Relaxed structures: Mg3Pt3Zn2

In Mg3Pt3Zn2, every Zn atom was replaced by Al, Cu or Ga. Each began in the structure of Mg3Pt3Zn2, and the atoms and the lattice relaxed within its symmetry.

Mg3Pt3Al2 (Immm), relaxed in PBEsol (VASP):
{"group": "Immm", "cell": {"a": 3.883, "b": 4.058, "c": 15.768}, "sites": [["Al", "4i", 0, 0, 0.2498], ["Mg", "2a", 0, 0, 0], ["Mg", "4j", 0, 0.5, 0.118], ["Pt", "2c", 0, 0, 0.5], ["Pt", "4j", 0, 0.5, 0.3557]]}

Mg3Pt3Cu2 (Immm), relaxed in PBEsol (VASP):
{"group": "Immm", "cell": {"a": 3.638, "b": 4.0, "c": 15.974}, "sites": [["Cu", "4i", 0, 0, 0.251], ["Mg", "2a", 0, 0, 0], ["Mg", "4j", 0, 0.5, 0.1325], ["Pt", "2c", 0, 0, 0.5], ["Pt", "4j", 0, 0.5, 0.368]]}

Mg3Pt3Ga2 (Immm), relaxed in PBEsol (VASP):
{"group": "Immm", "cell": {"a": 3.852, "b": 4.02, "c": 15.918}, "sites": [["Ga", "4i", 0, 0, 0.2505], ["Mg", "2a", 0, 0, 0], ["Mg", "4j", 0, 0.5, 0.1201], ["Pt", "2c", 0, 0, 0.5], ["Pt", "4j", 0, 0.5, 0.363]]}

Mg3Pt3Al2 (Immm), held on the lattice of Mg3Pt3Zn2, relaxed in r2SCAN (VASP):
{"group": "Immm", "cell": {"a": 3.633, "b": 4.059, "c": 16.466}, "sites": [["Al", "4i", 0, 0, 0.2506], ["Mg", "2a", 0, 0, 0], ["Mg", "4j", 0, 0.5, 0.1172], ["Pt", "2c", 0, 0, 0.5], ["Pt", "4j", 0, 0.5, 0.3544]]}

Mg3Pt3Al2 (Immm), held on the lattice of Mg3Pt3Zn2, relaxed in PBEsol (VASP):
{"group": "Immm", "cell": {"a": 3.657, "b": 4.039, "c": 16.294}, "sites": [["Al", "4i", 0, 0, 0.2504], ["Mg", "2a", 0, 0, 0], ["Mg", "4j", 0, 0.5, 0.1174], ["Pt", "2c", 0, 0, 0.5], ["Pt", "4j", 0, 0.5, 0.3561]]}
